Relaxed structures from a DFT study of Br on O's site in HfO2 (Pca21)

They can include metastable forms and reference structures, such as a clean host or a free molecule. Learned potentials proposed many of the starting structures, and made any amorphous part.

A periodic cell (BrHf32O63, charge -4, net moment 1 μB), relaxed in DD-RSH-CAM:
96
Lattice="10.4923 0 0 5.2462 -10.0601 0 5.2462 0 -10.1175" pbc="T T T"
Hf 15.904 -8.91 -10.101
Hf 13.281 -6.197 -10.099
Hf 18.513 -6.184 -10.082
Hf 15.883 -3.867 -10.112
Hf 8.098 -1.226 -10.081
Hf 13.186 -1.331 -9.985
O 17.285 -10.053 -8.962
O 19.823 -9.976 -8.935
O 11.825 -5.116 -8.86
O 14.475 -4.882 -8.861
O 9.15 -4.613 -8.887
O 6.751 -0.168 -8.853
O 14.632 -9.986 -8.83
O 17.068 -5.219 -8.84
O 11.475 -2.521 -8.763
O 16.404 -7.865 -8.327
O 13.786 -7.267 -8.329
O 8.46 -7.046 -8.28
O 5.944 -2.837 -8.326
O 8.582 -2.162 -8.157
O 13.874 -2.205 -8.228
Br 10.992 -7.876 -8.079
Hf 18.241 -8.82 -7.68
Hf 15.535 -6.186 -7.602
Hf 5.107 -1.151 -7.596
Hf 13.2 -9.048 -7.54
Hf 7.599 -3.869 -7.543
Hf 12.794 -3.841 -7.496
Hf 10.375 -1.529 -7.375
Hf 10.187 -5.647 -7.332
O 9.13 -9.816 -6.381
O 11.763 -0.209 -6.398
O 14.43 -9.989 -6.292
O 6.338 -5.218 -6.311
O 14.334 -4.809 -6.307
O 6.53 -0.208 -6.332
O 11.929 -5.369 -6.226
O 8.78 -4.765 -6.107
O 17.671 -7.926 -5.927
O 14.993 -7.279 -5.885
O 7.076 -2.808 -5.781
O 12.354 -2.765 -5.789
O 4.525 -2.124 -5.778
O 12.52 -8.007 -5.645
O 9.76 -7.09 -5.566
O 9.772 -2.15 -5.54
Hf 15.957 -8.919 -5.152
Hf 10.691 -8.824 -5.071
Hf 10.654 -3.946 -5.088
Hf 13.32 -1.114 -5.091
Hf 13.348 -6.231 -5.022
Hf 5.373 -3.847 -5.028
Hf 8.003 -1.187 -5.01
Hf 7.902 -6.356 -4.87
O 9.278 -9.885 -3.854
O 14.499 -9.834 -3.822
O 6.688 -5.074 -3.81
O 14.564 -4.93 -3.775
O 6.63 -0.186 -3.788
O 11.848 -0.164 -3.836
O 6.206 -7.57 -3.717
O 11.939 -5.244 -3.74
O 9.31 -4.896 -3.72
O 5.937 -2.808 -3.269
O 3.313 -2.196 -3.311
O 11.199 -7.91 -3.228
O 13.864 -7.274 -3.21
O 11.218 -2.864 -3.159
O 8.558 -2.152 -3.235
O 8.567 -7.222 -3.088
Hf 7.744 -3.855 -2.57
Hf 5.035 -1.143 -2.559
Hf 12.93 -8.937 -2.507
Hf 10.329 -6.231 -2.496
Hf 12.929 -3.848 -2.498
Hf 10.307 -1.138 -2.542
Hf 7.491 -8.883 -2.44
Hf 5.07 -6.395 -2.444
O 14.208 -10.029 -1.265
O 9.05 -9.873 -1.26
O 6.48 -5.301 -1.278
O 3.862 -4.901 -1.28
O 6.382 -0.196 -1.286
O 11.689 -5.224 -1.243
O 9.073 -4.856 -1.244
O 1.338 -0.48 -1.222
O 7.149 -2.913 -0.87
O 4.498 -2.224 -0.809
O 7.139 -7.916 -0.652
O 12.388 -7.864 -0.748
O 4.471 -7.235 -0.654
O 9.775 -7.184 -0.664
O 9.761 -2.216 -0.693
O 1.968 -2.967 -0.624
Hf 5.381 -9.05 -0.294
Hf 5.435 -3.885 -0.097

A periodic cell (BrHf32O63, charge -5), relaxed in DD-RSH-CAM:
96
Lattice="10.4923 0 0 5.2462 -10.0601 0 5.2462 0 -10.1175" pbc="T T T"
Hf 15.932 -8.898 -10.093
Hf 13.27 -6.221 -10.114
Hf 15.898 -3.903 -10.116
Hf 8.13 -1.257 -10.063
Hf 18.692 -6.166 -10.009
Hf 13.159 -1.356 -9.98
O 17.279 -10.058 -8.93
O 19.805 -9.968 -8.933
O 14.484 -4.897 -8.887
O 9.001 -4.37 -8.861
O 14.632 -9.969 -8.829
O 17.057 -5.228 -8.839
O 11.899 -5.073 -8.831
O 11.484 -2.487 -8.775
O 6.728 -0.181 -8.849
O 16.406 -7.877 -8.288
O 13.795 -7.278 -8.334
O 5.925 -2.837 -8.307
Br 11 -7.854 -8.179
O 8.462 -7.009 -8.186
O 13.865 -2.186 -8.195
O 8.523 -2.066 -8.057
Hf 18.236 -8.825 -7.651
Hf 13.176 -9.059 -7.551
Hf 15.539 -6.179 -7.618
Hf 10.15 -5.619 -7.563
Hf 5.105 -1.127 -7.607
Hf 7.563 -3.843 -7.514
Hf 12.777 -3.795 -7.487
Hf 10.364 -1.498 -7.396
O 9.141 -9.81 -6.369
O 11.773 -0.213 -6.385
O 14.43 -9.95 -6.281
O 6.351 -5.208 -6.304
O 14.304 -4.816 -6.338
O 6.529 -0.215 -6.315
O 11.806 -5.354 -6.24
O 8.878 -4.782 -6.145
O 7.179 -7.927 -5.874
O 15.003 -7.252 -5.869
O 4.542 -2.127 -5.779
O 12.503 -7.993 -5.699
O 7.097 -2.818 -5.715
O 12.399 -2.799 -5.713
O 9.774 -7.125 -5.573
O 9.79 -2.119 -5.531
Hf 15.946 -8.91 -5.126
Hf 10.702 -8.829 -5.052
Hf 13.299 -6.224 -5.076
Hf 10.665 -3.911 -5.079
Hf 13.334 -1.117 -5.072
Hf 5.37 -3.836 -5.031
Hf 8.02 -1.163 -4.984
Hf 7.967 -6.335 -4.91
O 9.303 -9.905 -3.84
O 14.511 -9.818 -3.809
O 11.928 -5.228 -3.774
O 6.666 -5.115 -3.809
O 14.536 -4.899 -3.81
O 6.664 -0.164 -3.751
O 11.868 -0.193 -3.848
O 9.303 -4.885 -3.74
O 6.116 -7.652 -3.613
O 13.832 -7.238 -3.293
O 5.928 -2.829 -3.262
O 3.32 -2.191 -3.288
O 11.209 -7.904 -3.21
O 11.209 -2.865 -3.19
O 8.559 -2.162 -3.231
O 8.552 -7.229 -3.124
Hf 7.731 -3.861 -2.569
Hf 5.051 -6.295 -2.538
Hf 10.323 -6.227 -2.499
Hf 12.902 -3.845 -2.495
Hf 5.051 -1.155 -2.521
Hf 10.32 -1.113 -2.523
Hf 7.512 -8.939 -2.439
Hf 12.973 -8.875 -2.447
O 6.484 -5.36 -1.288
O 11.68 -5.213 -1.283
O 3.882 -4.881 -1.32
O 9.061 -4.878 -1.262
O 6.397 -0.203 -1.254
O 8.945 -0.027 -1.264
O 9.085 -9.882 -1.247
O 1.401 -0.565 -1.197
O 4.435 -7.396 -0.906
O 7.142 -2.95 -0.87
O 4.497 -2.242 -0.796
O 7.127 -7.954 -0.692
O 12.405 -7.86 -0.697
O 9.766 -7.193 -0.675
O 9.756 -2.24 -0.661
O 1.97 -2.989 -0.616
Hf 5.393 -9.126 -0.33
Hf 5.407 -3.976 -0.062

A periodic cell (BrHf32O63, net moment 1 μB), relaxed in DD-RSH-CAM:
96
Lattice="10.4923 0 0 5.2462 -10.0601 0 5.2462 0 -10.1175" pbc="T T T"
Hf 13.264 -6.237 -10.102
Hf 15.888 -3.882 -10.116
Hf 8.07 -1.238 -10.091
O 19.801 -9.94 -8.951
O 11.882 -5.183 -8.87
O 17.087 -5.24 -8.855
O 9.158 -4.68 -8.863
O 6.713 -0.168 -8.915
O 11.942 -0.188 -8.869
O 14.615 -9.933 -8.843
O 14.504 -4.879 -8.838
O 8.512 -7.168 -8.362
O 16.429 -7.908 -8.32
O 13.833 -7.265 -8.316
O 11.2 -2.88 -8.316
O 5.941 -2.843 -8.343
O 13.833 -2.192 -8.327
O 8.572 -2.114 -8.216
Br 11.043 -7.919 -8.102
Hf 13.207 -9.037 -7.551
Hf 18.186 -8.86 -7.605
Hf 15.569 -6.213 -7.574
Hf 12.948 -3.872 -7.581
Hf 7.616 -3.835 -7.559
Hf 5.103 -1.161 -7.608
Hf 10.398 -1.231 -7.54
Hf 10.018 -5.809 -7.386
O 9.136 -9.825 -6.369
O 6.547 -0.207 -6.362
O 14.444 -9.898 -6.279
O 6.417 -5.166 -6.307
O 11.689 -5.149 -6.288
O 14.311 -4.854 -6.314
O 11.77 -0.156 -6.346
O 9.065 -4.524 -6.117
O 7.164 -7.859 -5.803
O 15.042 -7.21 -5.782
O 7.105 -2.817 -5.756
O 12.416 -2.805 -5.804
O 4.542 -2.147 -5.816
O 12.49 -7.943 -5.701
O 9.772 -7.074 -5.678
O 9.863 -2.088 -5.688
Hf 10.699 -8.845 -5.092
Hf 13.32 -1.147 -5.084
Hf 15.954 -8.879 -5.043
Hf 8.019 -6.164 -5.033
Hf 13.28 -6.21 -5.042
Hf 5.388 -3.825 -5.028
Hf 10.703 -3.809 -4.976
Hf 8.05 -1.197 -5.046
O 9.301 -9.863 -3.817
O 14.523 -9.872 -3.804
O 6.635 -5.2 -3.782
O 11.926 -5.213 -3.767
O 14.527 -4.854 -3.78
O 6.646 -0.185 -3.822
O 11.924 -0.183 -3.832
O 9.293 -4.846 -3.716
O 11.192 -7.892 -3.267
O 13.826 -7.206 -3.257
O 3.348 -2.184 -3.28
O 8.576 -2.204 -3.267
O 5.958 -7.918 -3.233
O 8.552 -7.202 -3.229
O 5.958 -2.858 -3.231
O 11.245 -2.869 -3.2
Hf 12.928 -8.885 -2.571
Hf 10.308 -1.211 -2.585
Hf 7.734 -8.9 -2.538
Hf 5.071 -6.229 -2.526
Hf 10.309 -6.222 -2.512
Hf 7.702 -3.885 -2.513
Hf 12.98 -3.866 -2.498
Hf 5.076 -1.176 -2.535
O 1.233 -0.275 -1.35
O 9.082 -9.902 -1.255
O 14.308 -9.929 -1.336
O 6.461 -5.255 -1.269
O 11.694 -5.222 -1.263
O 3.855 -4.892 -1.254
O 6.464 -0.198 -1.285
O 9.064 -4.875 -1.227
O 12.387 -7.893 -0.758
O 4.504 -7.275 -0.771
O 9.787 -2.195 -0.761
O 7.129 -7.934 -0.732
O 9.761 -7.236 -0.727
O 1.938 -2.903 -0.685
O 7.157 -2.886 -0.726
O 4.547 -2.202 -0.733
Hf 5.365 -9.032 -0.24
Hf 10.682 -8.902 -0.012
Hf 13.255 -6.227 0
Hf 5.435 -3.885 -0.01
Hf 8.038 -1.214 -0.004

A periodic cell (BrHf32O63, charge +1), relaxed in HSE06:
96
Lattice="10.4923 0 0 5.2462 -10.0601 0 5.2462 0 -10.1175" pbc="T T T"
Hf 13.276 -6.241 -10.11
Hf 18.504 -6.211 -10.097
Hf 8.064 -1.214 -10.113
O 19.778 -9.905 -8.948
O 17.086 -5.205 -8.858
O 9.165 -4.676 -8.866
O 6.708 -0.166 -8.918
O 11.935 -0.184 -8.861
O 14.613 -9.921 -8.842
O 11.845 -5.222 -8.835
O 14.486 -4.863 -8.846
O 16.445 -7.886 -8.318
O 13.819 -7.266 -8.318
O 11.19 -2.895 -8.31
O 5.918 -2.822 -8.342
O 13.817 -2.172 -8.315
O 8.507 -7.06 -8.243
O 8.559 -2.108 -8.235
Br 11.003 -7.972 -8.058
Hf 18.179 -8.845 -7.593
Hf 15.555 -6.2 -7.575
Hf 7.583 -3.78 -7.595
Hf 12.956 -3.85 -7.573
Hf 10.396 -1.222 -7.557
Hf 5.081 -1.137 -7.6
Hf 13.204 -9.038 -7.545
Hf 10.143 -5.777 -7.472
O 9.125 -9.83 -6.363
O 6.548 -0.219 -6.353
O 14.441 -9.922 -6.28
O 6.419 -5.192 -6.321
O 11.67 -5.138 -6.286
O 14.299 -4.861 -6.312
O 8.99 -4.702 -6.253
O 11.76 -0.16 -6.347
O 7.176 -7.877 -5.774
O 15.049 -7.225 -5.79
O 7.125 -2.841 -5.772
O 12.415 -2.814 -5.789
O 4.548 -2.161 -5.816
O 12.499 -7.941 -5.694
O 9.791 -7.074 -5.679
O 9.822 -2.161 -5.734
Hf 10.705 -8.837 -5.088
Hf 13.329 -1.151 -5.079
Hf 15.952 -8.891 -5.035
Hf 8.027 -6.206 -5.009
Hf 13.304 -6.223 -5.023
Hf 5.403 -3.845 -5.034
Hf 10.697 -3.805 -4.962
Hf 8.044 -1.199 -5.044
O 9.303 -9.857 -3.817
O 14.524 -9.882 -3.808
O 6.654 -5.215 -3.778
O 11.939 -5.211 -3.772
O 14.547 -4.861 -3.774
O 9.294 -4.842 -3.76
O 6.651 -0.188 -3.814
O 11.925 -0.191 -3.832
O 11.196 -7.887 -3.255
O 3.35 -2.183 -3.275
O 8.581 -2.21 -3.272
O 5.956 -7.92 -3.224
O 8.555 -7.196 -3.22
O 13.838 -7.213 -3.243
O 5.963 -2.857 -3.241
O 11.239 -2.87 -3.212
Hf 12.924 -8.888 -2.563
Hf 10.302 -1.209 -2.579
Hf 7.729 -8.908 -2.541
Hf 5.073 -6.23 -2.505
Hf 10.315 -6.211 -2.518
Hf 7.694 -3.879 -2.516
Hf 12.981 -3.866 -2.498
Hf 5.076 -1.17 -2.543
O 1.239 -0.275 -1.353
O 9.085 -9.889 -1.26
O 14.316 -9.918 -1.337
O 6.464 -5.247 -1.255
O 11.696 -5.226 -1.262
O 6.464 -0.195 -1.279
O 3.848 -4.886 -1.249
O 9.069 -4.867 -1.247
O 9.78 -2.185 -0.755
O 7.129 -7.931 -0.727
O 12.407 -7.894 -0.727
O 4.51 -7.258 -0.725
O 9.767 -7.224 -0.724
O 1.933 -2.894 -0.686
O 7.157 -2.88 -0.718
O 4.543 -2.195 -0.737
Hf 5.374 -9.029 -0.241
Hf 10.689 -8.894 -0.01
Hf 5.435 -3.864 -0.029
Hf 10.638 -3.877 -0.014
Hf 8.038 -1.195 -0.003

A periodic cell (BrHf32O63, atomic moments summing to 0.7 μB), relaxed in HSE06:
96
Lattice="10.4923 0 0 5.2462 -10.0601 0 5.2462 0 -10.1175" pbc="T T T"
Hf 15.937 -8.875 -10.116
Hf 13.274 -6.228 -10.105
Hf 18.511 -6.196 -10.081
Hf 15.872 -3.871 -10.116
Hf 8.059 -1.206 -10.112
Hf 13.259 -1.211 -10.088
O 19.792 -9.911 -8.936
O 14.482 -4.869 -8.851
O 9.18 -4.642 -8.865
O 6.709 -0.153 -8.915
O 11.959 -0.114 -8.859
O 14.616 -9.914 -8.836
O 11.842 -5.178 -8.831
O 17.091 -5.188 -8.849
O 11.265 -2.729 -8.493
O 16.433 -7.863 -8.305
O 13.803 -7.257 -8.307
O 5.932 -2.817 -8.335
O 13.831 -2.186 -8.309
O 8.493 -7.042 -8.244
O 8.559 -2.101 -8.241
Br 10.99 -7.938 -8.05
Hf 18.187 -8.811 -7.587
Hf 15.547 -6.178 -7.572
Hf 7.601 -3.781 -7.586
Hf 10.393 -1.214 -7.555
Hf 5.075 -1.143 -7.593
Hf 13.192 -9.03 -7.536
Hf 12.888 -3.847 -7.544
Hf 10.197 -5.713 -7.431
O 9.118 -9.826 -6.358
O 6.542 -0.225 -6.356
O 14.438 -9.906 -6.273
O 6.42 -5.194 -6.32
O 14.326 -4.834 -6.314
O 11.754 -0.159 -6.344
O 11.793 -5.315 -6.197
O 8.957 -4.73 -6.203
O 7.171 -7.881 -5.762
O 15.051 -7.217 -5.785
O 7.117 -2.838 -5.771
O 12.398 -2.812 -5.809
O 9.802 -2.155 -5.753
O 4.54 -2.149 -5.805
O 12.519 -7.984 -5.661
O 9.793 -7.086 -5.635
Hf 10.709 -8.833 -5.079
Hf 13.319 -1.142 -5.079
Hf 15.944 -8.892 -5.031
Hf 8.023 -6.216 -4.995
Hf 13.312 -6.224 -5.02
Hf 5.393 -3.849 -5.045
Hf 10.697 -3.846 -5.032
Hf 8.046 -1.197 -5.047
O 9.292 -9.855 -3.814
O 14.524 -9.884 -3.797
O 6.637 -5.22 -3.78
O 14.535 -4.859 -3.774
O 9.289 -4.841 -3.753
O 6.647 -0.194 -3.804
O 11.922 -0.181 -3.829
O 11.929 -5.216 -3.736
O 5.949 -2.858 -3.253
O 3.339 -2.18 -3.288
O 8.573 -2.207 -3.28
O 5.949 -7.913 -3.219
O 11.185 -7.894 -3.233
O 8.545 -7.189 -3.19
O 13.833 -7.22 -3.216
O 11.235 -2.852 -3.248
Hf 10.293 -1.225 -2.575
Hf 7.719 -8.901 -2.531
Hf 12.915 -8.891 -2.548
Hf 5.059 -6.225 -2.498
Hf 10.317 -6.197 -2.515
Hf 7.692 -3.88 -2.536
Hf 12.955 -3.854 -2.502
Hf 5.069 -1.17 -2.548
O 9.073 -9.878 -1.254
O 14.296 -9.921 -1.316
O 6.461 -5.247 -1.252
O 3.835 -4.88 -1.253
O 1.225 -0.267 -1.349
O 6.441 -0.187 -1.267
O 11.682 -5.211 -1.243
O 9.06 -4.858 -1.246
O 7.16 -2.865 -0.784
O 4.516 -2.193 -0.773
O 7.123 -7.927 -0.715
O 12.403 -7.875 -0.72
O 4.51 -7.253 -0.713
O 9.762 -7.208 -0.707
O 1.916 -2.875 -0.694
O 9.773 -2.183 -0.75
Hf 5.363 -9.028 -0.225
Hf 5.437 -3.837 -0.044

A periodic cell (BrHf32O63, charge -1), relaxed in HSE06:
96
Lattice="10.4923 0 0 5.2462 -10.0601 0 5.2462 0 -10.1175" pbc="T T T"
Hf 15.937 -8.885 -10.073
Hf 18.514 -6.19 -10.098
Hf 8.079 -1.207 -10.101
Hf 13.178 -1.306 -9.971
O 17.298 -10.038 -8.892
O 19.837 -9.938 -8.911
O 17.089 -5.193 -8.861
O 11.821 -5.13 -8.857
O 14.48 -4.887 -8.883
O 9.18 -4.62 -8.905
O 6.743 -0.158 -8.897
O 14.652 -9.976 -8.816
O 11.496 -2.484 -8.78
O 16.435 -7.83 -8.286
O 13.811 -7.278 -8.33
O 8.506 -7.02 -8.257
O 5.949 -2.818 -8.337
O 13.876 -2.19 -8.224
O 8.594 -2.145 -8.215
Br 11.019 -7.904 -8.052
Hf 18.208 -8.782 -7.583
Hf 15.528 -6.166 -7.582
Hf 7.59 -3.811 -7.591
Hf 5.097 -1.146 -7.578
Hf 13.221 -9.058 -7.544
Hf 10.223 -5.642 -7.459
Hf 12.786 -3.815 -7.503
Hf 10.391 -1.431 -7.431
O 11.763 -0.184 -6.357
O 14.445 -9.941 -6.264
O 9.138 -9.8 -6.348
O 6.414 -5.199 -6.336
O 14.317 -4.82 -6.326
O 6.555 -0.218 -6.345
O 11.824 -5.359 -6.206
O 8.941 -4.748 -6.214
O 15.048 -7.225 -5.789
O 7.12 -2.841 -5.78
O 12.414 -2.784 -5.753
O 4.559 -2.119 -5.77
O 12.533 -7.998 -5.654
O 7.164 -7.896 -5.746
O 9.797 -7.084 -5.628
O 9.779 -2.126 -5.599
Hf 10.717 -8.816 -5.078
Hf 10.707 -3.853 -5.073
Hf 5.378 -3.847 -5.063
Hf 13.331 -1.105 -5.072
Hf 15.937 -8.921 -5.044
Hf 8.024 -6.23 -5.003
Hf 13.321 -6.232 -5.022
Hf 8.014 -1.183 -5.015
O 14.509 -9.875 -3.776
O 9.289 -9.84 -3.802
O 6.619 -5.236 -3.807
O 11.926 -5.206 -3.751
O 14.529 -4.862 -3.787
O 9.284 -4.847 -3.779
O 6.632 -0.188 -3.782
O 11.914 -0.178 -3.825
O 5.929 -2.863 -3.284
O 3.323 -2.165 -3.283
O 8.539 -2.197 -3.254
O 5.936 -7.92 -3.227
O 11.182 -7.884 -3.238
O 8.533 -7.186 -3.185
O 13.82 -7.223 -3.207
O 11.212 -2.857 -3.218
Hf 7.691 -3.899 -2.584
Hf 7.699 -8.9 -2.52
Hf 12.908 -8.899 -2.509
Hf 5.047 -6.236 -2.514
Hf 10.316 -6.194 -2.526
Hf 12.94 -3.836 -2.508
Hf 5.063 -1.171 -2.548
Hf 10.252 -1.238 -2.545
O 14.263 -9.933 -1.285
O 6.462 -5.264 -1.275
O 11.679 -5.207 -1.255
O 3.837 -4.884 -1.276
O 9.057 -4.864 -1.274
O 1.202 -0.273 -1.337
O 6.393 -0.184 -1.252
O 9.045 -9.885 -1.243
O 7.161 -2.879 -0.899
O 4.495 -2.214 -0.807
O 7.111 -7.931 -0.716
O 12.388 -7.852 -0.729
O 4.502 -7.263 -0.722
O 9.757 -7.212 -0.716
O 1.916 -2.876 -0.684
O 9.749 -2.194 -0.712
Hf 5.335 -9.045 -0.212
Hf 5.465 -3.83 -0.096
Hf 8.041 -6.234 -0.006
Hf 10.621 -3.874 -0.005

A periodic cell (BrHf32O63, charge -2, atomic moments summing to 0.8 μB), relaxed in HSE06:
96
Lattice="10.4923 0 0 5.2462 -10.0601 0 5.2462 0 -10.1175" pbc="T T T"
Hf 15.937 -8.887 -10.069
Hf 13.276 -6.228 -10.115
Hf 18.531 -6.193 -10.083
Hf 8.089 -1.214 -10.09
Hf 13.186 -1.309 -9.972
O 17.344 -9.998 -8.935
O 19.871 -9.955 -8.911
O 17.083 -5.205 -8.867
O 11.843 -5.096 -8.876
O 14.491 -4.888 -8.883
O 9.162 -4.586 -8.903
O 6.755 -0.151 -8.899
O 14.661 -9.974 -8.818
O 11.499 -2.472 -8.771
O 16.418 -7.842 -8.277
O 13.813 -7.269 -8.327
O 8.475 -7.039 -8.26
O 5.953 -2.824 -8.344
O 13.894 -2.185 -8.237
O 8.588 -2.129 -8.19
Br 11.032 -7.86 -8.072
Hf 18.213 -8.777 -7.583
Hf 15.538 -6.16 -7.59
Hf 7.61 -3.84 -7.593
Hf 5.114 -1.153 -7.577
Hf 13.217 -9.053 -7.547
Hf 12.806 -3.819 -7.511
Hf 10.236 -5.606 -7.384
Hf 10.385 -1.477 -7.385
O 9.14 -9.791 -6.35
O 11.754 -0.172 -6.375
O 14.438 -9.95 -6.26
O 11.964 -5.358 -6.262
O 6.409 -5.208 -6.336
O 14.372 -4.787 -6.323
O 6.55 -0.206 -6.347
O 8.849 -4.692 -6.171
O 15.049 -7.227 -5.794
O 7.084 -2.814 -5.782
O 12.378 -2.753 -5.79
O 4.543 -2.111 -5.768
O 7.163 -7.897 -5.739
O 12.534 -7.999 -5.647
O 9.803 -7.055 -5.611
O 9.778 -2.136 -5.567
Hf 10.714 -8.807 -5.078
Hf 10.685 -3.932 -5.135
Hf 5.38 -3.842 -5.072
Hf 13.318 -1.105 -5.085
Hf 15.93 -8.927 -5.049
Hf 8.01 -6.217 -4.999
Hf 13.344 -6.223 -5.032
Hf 8.007 -1.186 -5.013
O 14.511 -9.881 -3.773
O 9.284 -9.844 -3.804
O 6.61 -5.229 -3.807
O 11.911 -5.241 -3.762
O 9.273 -4.866 -3.761
O 14.521 -4.863 -3.788
O 6.627 -0.189 -3.788
O 11.909 -0.18 -3.834
O 5.923 -2.866 -3.274
O 3.312 -2.17 -3.288
O 5.936 -7.921 -3.232
O 11.175 -7.898 -3.232
O 8.529 -7.194 -3.181
O 13.824 -7.23 -3.204
O 11.207 -2.882 -3.19
O 8.524 -2.194 -3.241
Hf 7.693 -3.902 -2.576
Hf 10.258 -1.258 -2.551
Hf 5.057 -1.173 -2.55
Hf 7.698 -8.906 -2.522
Hf 12.907 -8.904 -2.507
Hf 5.043 -6.238 -2.515
Hf 10.317 -6.199 -2.524
Hf 12.921 -3.847 -2.52
O 14.257 -9.937 -1.278
O 6.458 -5.271 -1.281
O 11.676 -5.199 -1.259
O 3.839 -4.892 -1.28
O 9.051 -4.87 -1.266
O 1.196 -0.277 -1.341
O 6.381 -0.179 -1.266
O 9.036 -9.895 -1.246
O 7.158 -2.885 -0.889
O 4.502 -2.211 -0.799
O 7.115 -7.932 -0.723
O 12.381 -7.838 -0.741
O 4.502 -7.27 -0.73
O 9.755 -7.212 -0.709
O 1.925 -2.88 -0.681
O 9.751 -2.2 -0.718
Hf 5.339 -9.049 -0.207
Hf 5.456 -3.848 -0.085
Hf 10.625 -3.874 -0.005

A periodic cell (BrHf32O63, charge -3), relaxed in HSE06:
96
Lattice="10.4923 0 0 5.2462 -10.0601 0 5.2462 0 -10.1175" pbc="T T T"
Hf 15.915 -8.903 -10.114
Hf 18.506 -6.182 -10.102
Hf 8.097 -1.218 -10.103
Hf 13.189 -1.327 -9.989
O 19.806 -9.964 -8.941
O 14.476 -4.883 -8.881
O 9.173 -4.639 -8.888
O 6.755 -0.174 -8.866
O 12.014 -0.019 -8.938
O 14.637 -9.987 -8.835
O 17.082 -5.209 -8.846
O 11.803 -5.148 -8.847
O 11.463 -2.53 -8.774
O 16.422 -7.85 -8.342
O 13.788 -7.275 -8.346
O 8.5 -7.035 -8.289
O 5.94 -2.832 -8.33
O 8.585 -2.177 -8.188
O 13.854 -2.208 -8.219
Br 10.991 -7.916 -8.084
Hf 18.237 -8.821 -7.689
Hf 13.201 -9.049 -7.553
Hf 15.524 -6.184 -7.606
Hf 7.574 -3.84 -7.554
Hf 5.09 -1.144 -7.604
Hf 12.757 -3.833 -7.492
Hf 10.172 -5.674 -7.409
Hf 10.368 -1.476 -7.435
O 9.131 -9.82 -6.388
O 11.77 -0.226 -6.39
O 14.438 -9.971 -6.305
O 6.338 -5.199 -6.328
O 14.277 -4.84 -6.327
O 6.537 -0.218 -6.344
O 11.792 -5.379 -6.182
O 8.87 -4.815 -6.172
O 17.673 -7.923 -5.943
O 15.001 -7.275 -5.886
O 7.114 -2.826 -5.786
O 4.546 -2.131 -5.786
O 12.524 -8 -5.665
O 12.405 -2.802 -5.744
O 9.759 -7.119 -5.591
O 9.773 -2.141 -5.591
Hf 15.972 -8.914 -5.153
Hf 10.704 -8.83 -5.083
Hf 13.343 -1.111 -5.088
Hf 13.333 -6.236 -5.025
Hf 5.38 -3.851 -5.024
Hf 10.693 -3.864 -5.037
Hf 8.016 -1.177 -5.024
Hf 7.922 -6.376 -4.874
O 9.295 -9.882 -3.863
O 14.503 -9.823 -3.836
O 6.715 -5.072 -3.833
O 9.331 -4.873 -3.754
O 14.578 -4.927 -3.786
O 6.641 -0.185 -3.794
O 11.859 -0.158 -3.841
O 6.219 -7.563 -3.719
O 11.962 -5.208 -3.742
O 5.944 -2.805 -3.28
O 3.324 -2.188 -3.308
O 8.575 -2.154 -3.261
O 11.212 -7.894 -3.244
O 13.864 -7.265 -3.22
O 11.223 -2.836 -3.198
O 8.578 -7.215 -3.099
Hf 7.746 -3.849 -2.589
Hf 5.042 -1.14 -2.564
Hf 10.302 -1.111 -2.552
Hf 12.932 -8.932 -2.519
Hf 10.331 -6.219 -2.515
Hf 12.95 -3.838 -2.499
Hf 7.493 -8.879 -2.45
Hf 5.07 -6.401 -2.446
O 14.211 -10.02 -1.276
O 9.055 -9.864 -1.267
O 6.485 -5.295 -1.284
O 11.695 -5.228 -1.253
O 3.863 -4.891 -1.283
O 9.081 -4.849 -1.269
O 6.39 -0.197 -1.283
O 1.337 -0.468 -1.237
O 7.16 -2.909 -0.882
O 4.501 -2.224 -0.82
O 7.134 -7.91 -0.665
O 12.4 -7.871 -0.746
O 4.475 -7.226 -0.657
O 9.782 -7.182 -0.682
O 9.765 -2.213 -0.699
O 1.964 -2.958 -0.639
Hf 5.38 -9.046 -0.305
Hf 5.454 -3.87 -0.115
Hf 8.054 -6.2 -0.004
Hf 10.638 -3.868 -0.01
